Relaxed structures: Cs3RbTe2

Biaxial strain was applied to Cs3RbTe2 in the (001) plane. Positive strain is tensile. The atoms and the rest of the lattice relaxed, so that the only stress is the imposed one.

Cs3RbTe2 (P-4m2), relaxed in LDA (VASP):
{"group": "P-4m2", "cell": {"a": 6.052, "c": 8.552}, "sites": [["Cs", "1a", 0, 0, 0], ["Cs", "1b", 0.5, 0.5, 0], ["Cs", "1c", 0.5, 0.5, 0.5], ["Rb", "1d", 0, 0, 0.5], ["Te", "2g", 0, 0.5, 0.256]]}

Cs3RbTe2 (P-4m2), relaxed in vdW-DF3-opt1 (Quantum ESPRESSO):
{"group": "P-4m2", "cell": {"a": 6.14, "c": 8.68}, "sites": [["Cs", "1a", 0, 0, 0], ["Cs", "1b", 0.5, 0.5, 0], ["Cs", "1c", 0.5, 0.5, 0.5], ["Rb", "1d", 0, 0, 0.5], ["Te", "2g", 0, 0.5, 0.256]]}

Cs3RbTe2 (P-4m2), relaxed in r2SCAN+D3(BJ) (our DFT code):
{"group": "P-4m2", "cell": {"a": 6.222, "c": 8.796}, "sites": [["Cs", "1a", 0, 0, 0], ["Cs", "1b", 0.5, 0.5, 0], ["Cs", "1c", 0.5, 0.5, 0.5], ["Rb", "1d", 0, 0, 0.5], ["Te", "2g", 0, 0.5, 0.2565]]}

Cs3RbTe2 (P-4m2), relaxed in HSE06 (our DFT code):
{"group": "P-4m2", "cell": {"a": 6.27, "c": 8.865}, "sites": [["Cs", "1a", 0, 0, 0], ["Cs", "1b", 0.5, 0.5, 0], ["Cs", "1c", 0.5, 0.5, 0.5], ["Rb", "1d", 0, 0, 0.5], ["Te", "2g", 0, 0.5, 0.2558]]}

Cs3RbTe2 (P-4m2), -1.5% biaxial strain in the (001) plane, relaxed in r2SCAN (our DFT code):
{"group": "P-4m2", "cell": {"a": 6.179, "c": 8.993}, "sites": [["Cs", "1a", 0, 0, 0], ["Cs", "1b", 0.5, 0.5, 0], ["Cs", "1c", 0.5, 0.5, 0.5], ["Rb", "1d", 0, 0, 0.5], ["Te", "2g", 0, 0.5, 0.2561]]}

Cs3RbTe2 (P-4m2), -1.5% biaxial strain in the (001) plane, relaxed in PBEsol (our DFT code):
{"group": "P-4m2", "cell": {"a": 6.066, "c": 8.823}, "sites": [["Cs", "1a", 0, 0, 0], ["Cs", "1b", 0.5, 0.5, 0], ["Cs", "1c", 0.5, 0.5, 0.5], ["Rb", "1d", 0, 0, 0.5], ["Te", "2g", 0, 0.5, 0.2554]]}

Cs3RbTe2 (P-4m2), -1.5% biaxial strain in the (001) plane, relaxed in LDA (VASP):
{"group": "P-4m2", "cell": {"a": 5.961, "c": 8.687}, "sites": [["Cs", "1a", 0, 0, 0], ["Cs", "1b", 0.5, 0.5, 0], ["Cs", "1c", 0.5, 0.5, 0.5], ["Rb", "1d", 0, 0, 0.5], ["Te", "2g", 0, 0.5, 0.2558]]}

Cs3RbTe2 (P-4m2), -1.5% biaxial strain in the (001) plane, relaxed in vdW-DF3-opt1 (Quantum ESPRESSO):
{"group": "P-4m2", "cell": {"a": 6.048, "c": 8.812}, "sites": [["Cs", "1a", 0, 0, 0], ["Cs", "1b", 0.5, 0.5, 0], ["Cs", "1c", 0.5, 0.5, 0.5], ["Rb", "1d", 0, 0, 0.5], ["Te", "2g", 0, 0.5, 0.2558]]}

Cs3RbTe2 (P-4m2), -1.5% biaxial strain in the (001) plane, relaxed in r2SCAN+D3(BJ) (our DFT code):
{"group": "P-4m2", "cell": {"a": 6.129, "c": 8.927}, "sites": [["Cs", "1a", 0, 0, 0], ["Cs", "1b", 0.5, 0.5, 0], ["Cs", "1c", 0.5, 0.5, 0.5], ["Rb", "1d", 0, 0, 0.5], ["Te", "2g", 0, 0.5, 0.2563]]}

Cs3RbTe2 (P-4m2), -1.5% biaxial strain in the (001) plane, relaxed in HSE06 (our DFT code):
{"group": "P-4m2", "cell": {"a": 6.175, "c": 8.975}, "sites": [["Cs", "1a", 0, 0, 0], ["Cs", "1b", 0.5, 0.5, 0], ["Cs", "1c", 0.5, 0.5, 0.5], ["Rb", "1d", 0, 0, 0.5], ["Te", "2g", 0, 0.5, 0.2557]]}

Cs3RbTe2 (P-4m2), -0.75% biaxial strain in the (001) plane, relaxed in r2SCAN (our DFT code):
{"group": "P-4m2", "cell": {"a": 6.226, "c": 8.93}, "sites": [["Cs", "1a", 0, 0, 0], ["Cs", "1b", 0.5, 0.5, 0], ["Cs", "1c", 0.5, 0.5, 0.5], ["Rb", "1d", 0, 0, 0.5], ["Te", "2g", 0, 0.5, 0.2562]]}

Cs3RbTe2 (P-4m2), -0.75% biaxial strain in the (001) plane, relaxed in PBEsol (our DFT code):
{"group": "P-4m2", "cell": {"a": 6.112, "c": 8.764}, "sites": [["Cs", "1a", 0, 0, 0], ["Cs", "1b", 0.5, 0.5, 0], ["Cs", "1c", 0.5, 0.5, 0.5], ["Rb", "1d", 0, 0, 0.5], ["Te", "2g", 0, 0.5, 0.2554]]}

Cs3RbTe2 (P-4m2), -0.75% biaxial strain in the (001) plane, relaxed in LDA (VASP):
{"group": "P-4m2", "cell": {"a": 6.007, "c": 8.619}, "sites": [["Cs", "1a", 0, 0, 0], ["Cs", "1b", 0.5, 0.5, 0], ["Cs", "1c", 0.5, 0.5, 0.5], ["Rb", "1d", 0, 0, 0.5], ["Te", "2g", 0, 0.5, 0.2559]]}

Cs3RbTe2 (P-4m2), -0.75% biaxial strain in the (001) plane, relaxed in vdW-DF3-opt1 (Quantum ESPRESSO):
{"group": "P-4m2", "cell": {"a": 6.094, "c": 8.746}, "sites": [["Cs", "1a", 0, 0, 0], ["Cs", "1b", 0.5, 0.5, 0], ["Cs", "1c", 0.5, 0.5, 0.5], ["Rb", "1d", 0, 0, 0.5], ["Te", "2g", 0, 0.5, 0.2559]]}

Cs3RbTe2 (P-4m2), -0.75% biaxial strain in the (001) plane, relaxed in r2SCAN+D3(BJ) (our DFT code):
{"group": "P-4m2", "cell": {"a": 6.176, "c": 8.861}, "sites": [["Cs", "1a", 0, 0, 0], ["Cs", "1b", 0.5, 0.5, 0], ["Cs", "1c", 0.5, 0.5, 0.5], ["Rb", "1d", 0, 0, 0.5], ["Te", "2g", 0, 0.5, 0.2564]]}

Cs3RbTe2 (P-4m2), -0.75% biaxial strain in the (001) plane, relaxed in HSE06 (our DFT code):
{"group": "P-4m2", "cell": {"a": 6.222, "c": 8.92}, "sites": [["Cs", "1a", 0, 0, 0], ["Cs", "1b", 0.5, 0.5, 0], ["Cs", "1c", 0.5, 0.5, 0.5], ["Rb", "1d", 0, 0, 0.5], ["Te", "2g", 0, 0.5, 0.2558]]}

Cs3RbTe2 (P-4m2), +0.75% biaxial strain in the (001) plane, relaxed in r2SCAN (our DFT code):
{"group": "P-4m2", "cell": {"a": 6.32, "c": 8.807}, "sites": [["Cs", "1a", 0, 0, 0], ["Cs", "1b", 0.5, 0.5, 0], ["Cs", "1c", 0.5, 0.5, 0.5], ["Rb", "1d", 0, 0, 0.5], ["Te", "2g", 0, 0.5, 0.2564]]}

Cs3RbTe2 (P-4m2), +0.75% biaxial strain in the (001) plane, relaxed in PBEsol (our DFT code):
{"group": "P-4m2", "cell": {"a": 6.204, "c": 8.649}, "sites": [["Cs", "1a", 0, 0, 0], ["Cs", "1b", 0.5, 0.5, 0], ["Cs", "1c", 0.5, 0.5, 0.5], ["Rb", "1d", 0, 0, 0.5], ["Te", "2g", 0, 0.5, 0.2556]]}

Cs3RbTe2 (P-4m2), +0.75% biaxial strain in the (001) plane, relaxed in LDA (VASP):
{"group": "P-4m2", "cell": {"a": 6.098, "c": 8.486}, "sites": [["Cs", "1a", 0, 0, 0], ["Cs", "1b", 0.5, 0.5, 0], ["Cs", "1c", 0.5, 0.5, 0.5], ["Rb", "1d", 0, 0, 0.5], ["Te", "2g", 0, 0.5, 0.2561]]}

Cs3RbTe2 (P-4m2), +0.75% biaxial strain in the (001) plane, relaxed in vdW-DF3-opt1 (Quantum ESPRESSO):
{"group": "P-4m2", "cell": {"a": 6.186, "c": 8.615}, "sites": [["Cs", "1a", 0, 0, 0], ["Cs", "1b", 0.5, 0.5, 0], ["Cs", "1c", 0.5, 0.5, 0.5], ["Rb", "1d", 0, 0, 0.5], ["Te", "2g", 0, 0.5, 0.2561]]}

Cs3RbTe2 (P-4m2), +0.75% biaxial strain in the (001) plane, relaxed in r2SCAN+D3(BJ) (our DFT code):
{"group": "P-4m2", "cell": {"a": 6.269, "c": 8.731}, "sites": [["Cs", "1a", 0, 0, 0], ["Cs", "1b", 0.5, 0.5, 0], ["Cs", "1c", 0.5, 0.5, 0.5], ["Rb", "1d", 0, 0, 0.5], ["Te", "2g", 0, 0.5, 0.2566]]}

Cs3RbTe2 (P-4m2), +0.75% biaxial strain in the (001) plane, relaxed in HSE06 (our DFT code):
{"group": "P-4m2", "cell": {"a": 6.317, "c": 8.812}, "sites": [["Cs", "1a", 0, 0, 0], ["Cs", "1b", 0.5, 0.5, 0], ["Cs", "1c", 0.5, 0.5, 0.5], ["Rb", "1d", 0, 0, 0.5], ["Te", "2g", 0, 0.5, 0.2559]]}

Cs3RbTe2 (P-4m2), +1.5% biaxial strain in the (001) plane, relaxed in r2SCAN (our DFT code):
{"group": "P-4m2", "cell": {"a": 6.367, "c": 8.748}, "sites": [["Cs", "1a", 0, 0, 0], ["Cs", "1b", 0.5, 0.5, 0], ["Cs", "1c", 0.5, 0.5, 0.5], ["Rb", "1d", 0, 0, 0.5], ["Te", "2g", 0, 0.5, 0.2565]]}

Cs3RbTe2 (P-4m2), +1.5% biaxial strain in the (001) plane, relaxed in PBEsol (our DFT code):
{"group": "P-4m2", "cell": {"a": 6.25, "c": 8.595}, "sites": [["Cs", "1a", 0, 0, 0], ["Cs", "1b", 0.5, 0.5, 0], ["Cs", "1c", 0.5, 0.5, 0.5], ["Rb", "1d", 0, 0, 0.5], ["Te", "2g", 0, 0.5, 0.2556]]}

Cs3RbTe2 (P-4m2), +1.5% biaxial strain in the (001) plane, relaxed in LDA (VASP):
{"group": "P-4m2", "cell": {"a": 6.143, "c": 8.422}, "sites": [["Cs", "1a", 0, 0, 0], ["Cs", "1b", 0.5, 0.5, 0], ["Cs", "1c", 0.5, 0.5, 0.5], ["Rb", "1d", 0, 0, 0.5], ["Te", "2g", 0, 0.5, 0.2562]]}

Cs3RbTe2 (P-4m2), +1.5% biaxial strain in the (001) plane, relaxed in vdW-DF3-opt1 (Quantum ESPRESSO):
{"group": "P-4m2", "cell": {"a": 6.232, "c": 8.552}, "sites": [["Cs", "1a", 0, 0, 0], ["Cs", "1b", 0.5, 0.5, 0], ["Cs", "1c", 0.5, 0.5, 0.5], ["Rb", "1d", 0, 0, 0.5], ["Te", "2g", 0, 0.5, 0.2562]]}

Cs3RbTe2 (P-4m2), +1.5% biaxial strain in the (001) plane, relaxed in r2SCAN+D3(BJ) (our DFT code):
{"group": "P-4m2", "cell": {"a": 6.316, "c": 8.668}, "sites": [["Cs", "1a", 0, 0, 0], ["Cs", "1b", 0.5, 0.5, 0], ["Cs", "1c", 0.5, 0.5, 0.5], ["Rb", "1d", 0, 0, 0.5], ["Te", "2g", 0, 0.5, 0.2567]]}

Cs3RbTe2 (P-4m2), +1.5% biaxial strain in the (001) plane, relaxed in HSE06 (our DFT code):
{"group": "P-4m2", "cell": {"a": 6.364, "c": 8.761}, "sites": [["Cs", "1a", 0, 0, 0], ["Cs", "1b", 0.5, 0.5, 0], ["Cs", "1c", 0.5, 0.5, 0.5], ["Rb", "1d", 0, 0, 0.5], ["Te", "2g", 0, 0.5, 0.2559]]}

Cs3RbTe2 (P-4m2), +1.5% biaxial strain in the (001) plane, other dimensions held, relaxed in r2SCAN (our DFT code):
{"group": "P-4m2", "cell": {"a": 6.367, "c": 8.868}, "sites": [["Cs", "1a", 0, 0, 0], ["Cs", "1b", 0.5, 0.5, 0], ["Cs", "1c", 0.5, 0.5, 0.5], ["Rb", "1d", 0, 0, 0.5], ["Te", "2g", 0, 0.5, 0.2562]]}

Cs3RbTe2 (P-4m2), +1.5% biaxial strain in the (001) plane, other dimensions held, relaxed in PBEsol (our DFT code):
{"group": "P-4m2", "cell": {"a": 6.25, "c": 8.706}, "sites": [["Cs", "1a", 0, 0, 0], ["Cs", "1b", 0.5, 0.5, 0], ["Cs", "1c", 0.5, 0.5, 0.5], ["Rb", "1d", 0, 0, 0.5], ["Te", "2g", 0, 0.5, 0.2554]]}

Cs3RbTe2 (P-4m2), +1.5% biaxial strain in the (001) plane, other dimensions held, relaxed in LDA (VASP):
{"group": "P-4m2", "cell": {"a": 6.143, "c": 8.553}, "sites": [["Cs", "1a", 0, 0, 0], ["Cs", "1b", 0.5, 0.5, 0], ["Cs", "1c", 0.5, 0.5, 0.5], ["Rb", "1d", 0, 0, 0.5], ["Te", "2g", 0, 0.5, 0.2559]]}

Cs3RbTe2 (P-4m2), +1.5% biaxial strain in the (001) plane, other dimensions held, relaxed in vdW-DF3-opt1 (Quantum ESPRESSO):
{"group": "P-4m2", "cell": {"a": 6.232, "c": 8.68}, "sites": [["Cs", "1a", 0, 0, 0], ["Cs", "1b", 0.5, 0.5, 0], ["Cs", "1c", 0.5, 0.5, 0.5], ["Rb", "1d", 0, 0, 0.5], ["Te", "2g", 0, 0.5, 0.256]]}

Cs3RbTe2 (P-4m2), +1.5% biaxial strain in the (001) plane, other dimensions held, relaxed in r2SCAN+D3(BJ) (our DFT code):
{"group": "P-4m2", "cell": {"a": 6.316, "c": 8.796}, "sites": [["Cs", "1a", 0, 0, 0], ["Cs", "1b", 0.5, 0.5, 0], ["Cs", "1c", 0.5, 0.5, 0.5], ["Rb", "1d", 0, 0, 0.5], ["Te", "2g", 0, 0.5, 0.2564]]}

Cs3RbTe2 (P-4m2), +1.5% biaxial strain in the (001) plane, other dimensions held, relaxed in HSE06 (our DFT code):
{"group": "P-4m2", "cell": {"a": 6.364, "c": 8.865}, "sites": [["Cs", "1a", 0, 0, 0], ["Cs", "1b", 0.5, 0.5, 0], ["Cs", "1c", 0.5, 0.5, 0.5], ["Rb", "1d", 0, 0, 0.5], ["Te", "2g", 0, 0.5, 0.2558]]}
